Tetragonal NiCo2GeSi2 from first principles

This crystal was built from RuCo2GeSi2 (P4mm; itself made from CoSi by substitution) by replacing Ru by Ni.

Structure relaxed by r2SCAN in a DFT program. Relaxed separately: the hybrid HISS and PBEsol.

Computing times, on virtual CPUs of a shared AMD EPYC server
Method | k-points | One run
r2SCAN | 14×14×5 | 2.6 min on 1 CPU
PBEsol | 14×14×5 | 1.8 min on 1 CPU
r2SCAN (second run) | 14×14×5 | 85 s on 1 CPU
HISS | 11×11×4 | 75 s on 8 CPUs
PBEsol+DMFT (w2dynamics) | 20×20×6 | not given
One run is the wall time to compute the 6-atom cell from scratch, at fixed geometry with those k-points, plus any analysis of its bands, orbitals and charges, which differs between methods. DMFT's k-points and times are for primitive cells, which can have fewer atoms, and one run covers its bands and all the iterations of its loop.

A machine-learned potential finds that this structure, once disturbed, distorts and gains at least 75 meV per atom. r2SCAN tends to overstate a metal's moments. HISS tends to make a metal's bands too wide and its moments too large, so a GGA is often nearer to measurement. HISS is a doubly range-separated hybrid on PBE, with exact exchange only at middle range. The density of states is a broadened average over interpolated bands, and can be 20% or more from the value at the Fermi level itself. The spins were started parallel, and another order may lie lower.

The crystal is tetragonal (P4mm). Its primitive cell in JSON:
{"lattice_angstrom": [[2.769, 0.0, 0.0], [0.0, 2.769, 0.0], [0.0, 0.0, 8.8248]], "species": ["Si", "Si", "Co", "Co", "Ge", "Ni"], "fractional": [[0.5, 0.5, 0.8413], [0.5, 0.5, 0.155], [0.0, 0.0, 0.0005], [0.0, 0.0, 0.6927], [0.5, 0.5, 0.505], [0.0, 0.0, 0.3056]]}

At 0 K, r2SCAN finds no imaginary vibration at the zone centre, though PBEsol finds almost no stiffness against one strain.

Formation energy (eV/atom): r2SCAN gives −0.188, PBEsol gives −0.375
Spin moment per atom (μB): r2SCAN gives 0.29, HISS gives 0.31, PBEsol gives 0.02
Volume per atom (Å³): r2SCAN gives 11.28, HISS gives 11.00, PBEsol gives 11.16
Density of states at E_F (states/eV per atom): r2SCAN gives 0.40, HISS gives 0.16, PBEsol gives 0.67
Highest phonon at Γ (cm⁻¹): r2SCAN gives 415, PBEsol gives 371

It has no band gap in r2SCAN. It has none in HISS either. Dynamical mean-field theory (PBEsol+DMFT in w2dynamics; U = 7.3 eV and J = 0.88 eV on Co d; U = 8.5 eV and J = 0.93 eV on Ni d) describes the paramagnet at 600 K. Such results depend on U and J. The paramagnet is a Fermi liquid. It has a mass enhancement of 1.4 and no large unscreened d moment.